Fe6VSi4 (R-3m)

The starting structure is that of LiFe6Ge4 (R-3m), with Li replaced by V, and Ge replaced by Si.

VASP relaxed the atoms and the lattice in PBE, with PBE PAW potentials (Si, V_pv, Fe_pv), a 520 eV cutoff, Gaussian smearing of 0.1 eV and 6×6×6 k-points along the computed cell's own vectors. The spins are collinear and spin–orbit coupling is left out, so no moment has an orbital part. An atom's moment is the part within a sphere round it, so the atoms' moments needn't add up to the cell's. In a test, such moments on V to Ni lay typically 0.2 to 0.4 μB from measured ordered moments. In a test, a search of spin orders like the one below ended with antiparallel spins for three in four known antiferromagnets, and with parallel ones for seven in eight ferromagnets.

Computing times, on virtual CPUs of a shared Intel Xeon server
Method | k-points | Work | Runs | Total CPU time
PBE (VASP) | 6×6×6 | 1 cell of 22 atoms, relaxed | 8 | 16 h
A total includes any relaxation, mostly from another method's geometry, and further runs for band edges, spin states, other properties or references, whose cells and meshes can differ.

The PBE formation energy is against the pure elements, each relaxed by the same method, and has no fitted corrections. In a test on known compounds, such values lay typically 0.05 eV per atom from measured enthalpies, and over 0.18 in one case of ten. It doesn't show whether the crystal is stable against other compounds.

The crystal is trigonal (R-3m). Its 22-atom cell in POSCAR format:
Fe6VSi4
1.0
4.844 0 0
-2.422 4.195 0
-2.422 -1.3983 12.6561
Si V Fe
8 2 12
Direct
0.8703 0.4351 0.3054
0.6673 0.3336 0.0009
0.3327 0.1664 0.4991
0.1297 0.0649 0.1946
0.8703 0.9351 0.8054
0.6673 0.8336 0.5009
0.3327 0.6664 0.9991
0.1297 0.5649 0.6946
0 0 0
0 0.5 0.5
0.5993 0.553 0.1523
0.4007 0.4536 0.3477
0.8941 0.947 0.3477
0.4007 0.947 0.3477
0.1059 0.553 0.1523
0.5993 0.0464 0.1523
0.5993 0.053 0.6523
0.4007 0.9536 0.8477
0.8941 0.447 0.8477
0.4007 0.447 0.8477
0.1059 0.053 0.6523
0.5993 0.5464 0.6523

Spin moments in μB, in the same order of atoms:
PBE: −0.06 −0.01 −0.01 −0.06 0.06 0.01 0.01 0.06 0.00 0.00 1.72 1.72 1.72 1.72 1.72 1.72 −1.72 −1.72 −1.72 −1.72 −1.72 −1.72

Property | Method and value
Net spin moment of the 22-atom cell | PBE gives 0.00 μB
Formation energy | PBE gives −0.359 eV/atom
Volume | PBE gives 11.69 Å³ per atom

In PBE the state given has antiparallel spins that cancel, and no gap or one of under 0.1 eV. Its spins started with sizes of 3 μB on Fe. The cell was doubled to hold this order. The crystal was first relaxed from a start with parallel spins, and two other patterns of signs were then tried at that geometry. The lower lay 33 meV per atom of Fe below the first state, so it was relaxed in its turn and is the one given. The first had parallel spins, with a net moment of 18.60 μB for this cell. An order that wasn't tried may lie lower. The relaxation kept the symmetry of the atoms and their starting spins. Any distortions of under 0.02 Å were then averaged out.